Relaxed structures: Sn7Si3

Biaxial strain was applied to Sn7Si3 in the (001) plane. Positive strain is tensile. The atoms and the rest of the lattice relaxed, so that the only stress is the imposed one.

Sn7Si3 (Imm2), unstable to distortion according to a learned potential, relaxed in vdW-DF (SIESTA):
{"group": "Imm2", "cell": {"a": 3.994, "b": 6.034, "c": 22.983}, "sites": [["Si", "2a", 0, 0, 0.4985], ["Si", "2b", 0, 0.5, 0.0637], ["Si", "2b", 0, 0.5, 0.2629], ["Sn", "2a", 0, 0, 0.0734], ["Sn", "2a", 0, 0, 0.2872], ["Sn", "2a", 0, 0, 0.6707], ["Sn", "2a", 0, 0, 0.8471], ["Sn", "2b", 0, 0.5, 0.4642], ["Sn", "2b", 0, 0.5, 0.6797], ["Sn", "2b", 0, 0.5, 0.9025]]}

Sn7Si3 (Imm2), -2% biaxial strain in the (001) plane, relaxed in PBEsol (VASP):
{"group": "Imm2", "cell": {"a": 3.735, "b": 5.577, "c": 22.619}, "sites": [["Si", "2a", 0, 0, 0.065], ["Si", "2a", 0, 0, 0.2586], ["Si", "2b", 0, 0.5, 0.4965], ["Sn", "2a", 0, 0, 0.4646], ["Sn", "2a", 0, 0, 0.6866], ["Sn", "2a", 0, 0, 0.9033], ["Sn", "2b", 0, 0.5, 0.0762], ["Sn", "2b", 0, 0.5, 0.2914], ["Sn", "2b", 0, 0.5, 0.661], ["Sn", "2b", 0, 0.5, 0.8468]]}

Sn7Si3 (Imm2), -1% biaxial strain in the (001) plane, relaxed in PBEsol (VASP):
{"group": "Imm2", "cell": {"a": 3.773, "b": 5.634, "c": 22.351}, "sites": [["Si", "2a", 0, 0, 0.4969], ["Si", "2b", 0, 0.5, 0.0658], ["Si", "2b", 0, 0.5, 0.2593], ["Sn", "2a", 0, 0, 0.0753], ["Sn", "2a", 0, 0, 0.2906], ["Sn", "2a", 0, 0, 0.663], ["Sn", "2a", 0, 0, 0.8471], ["Sn", "2b", 0, 0.5, 0.464], ["Sn", "2b", 0, 0.5, 0.6849], ["Sn", "2b", 0, 0.5, 0.9032]]}

Sn7Si3 (Imm2), +1% biaxial strain in the (001) plane, relaxed in PBEsol (VASP):
{"group": "Imm2", "cell": {"a": 3.85, "b": 5.748, "c": 21.807}, "sites": [["Si", "2a", 0, 0, 0.497], ["Si", "2b", 0, 0.5, 0.0667], ["Si", "2b", 0, 0.5, 0.2606], ["Sn", "2a", 0, 0, 0.074], ["Sn", "2a", 0, 0, 0.2893], ["Sn", "2a", 0, 0, 0.6653], ["Sn", "2a", 0, 0, 0.8484], ["Sn", "2b", 0, 0.5, 0.4636], ["Sn", "2b", 0, 0.5, 0.6824], ["Sn", "2b", 0, 0.5, 0.9028]]}

Sn7Si3 (Imm2), +2% biaxial strain in the (001) plane, relaxed in PBEsol (VASP):
{"group": "Imm2", "cell": {"a": 3.888, "b": 5.804, "c": 21.57}, "sites": [["Si", "2a", 0, 0, 0.4969], ["Si", "2b", 0, 0.5, 0.0669], ["Si", "2b", 0, 0.5, 0.2612], ["Sn", "2a", 0, 0, 0.0736], ["Sn", "2a", 0, 0, 0.2888], ["Sn", "2a", 0, 0, 0.6661], ["Sn", "2a", 0, 0, 0.849], ["Sn", "2b", 0, 0.5, 0.4636], ["Sn", "2b", 0, 0.5, 0.6815], ["Sn", "2b", 0, 0.5, 0.9024]]}

Sn7Si3 (Imm2), +2% biaxial strain in the (001) plane, relaxed in vdW-DF (SIESTA):
{"group": "Imm2", "cell": {"a": 4.074, "b": 6.155, "c": 22.551}, "sites": [["Si", "2a", 0, 0, 0.4982], ["Si", "2b", 0, 0.5, 0.064], ["Si", "2b", 0, 0.5, 0.2641], ["Sn", "2a", 0, 0, 0.0729], ["Sn", "2a", 0, 0, 0.286], ["Sn", "2a", 0, 0, 0.6715], ["Sn", "2a", 0, 0, 0.8484], ["Sn", "2b", 0, 0.5, 0.4645], ["Sn", "2b", 0, 0.5, 0.6785], ["Sn", "2b", 0, 0.5, 0.9019]]}

Sn7Si3 (Imm2), +2% biaxial strain in the (001) plane, other dimensions held, relaxed in PBEsol (VASP):
{"group": "Imm2", "cell": {"a": 3.888, "b": 5.804, "c": 22.076}, "sites": [["Si", "2a", 0, 0, 0.0662], ["Si", "2a", 0, 0, 0.261], ["Si", "2b", 0, 0.5, 0.4974], ["Sn", "2a", 0, 0, 0.4638], ["Sn", "2a", 0, 0, 0.6819], ["Sn", "2a", 0, 0, 0.903], ["Sn", "2b", 0, 0.5, 0.074], ["Sn", "2b", 0, 0.5, 0.2889], ["Sn", "2b", 0, 0.5, 0.666], ["Sn", "2b", 0, 0.5, 0.8478]]}
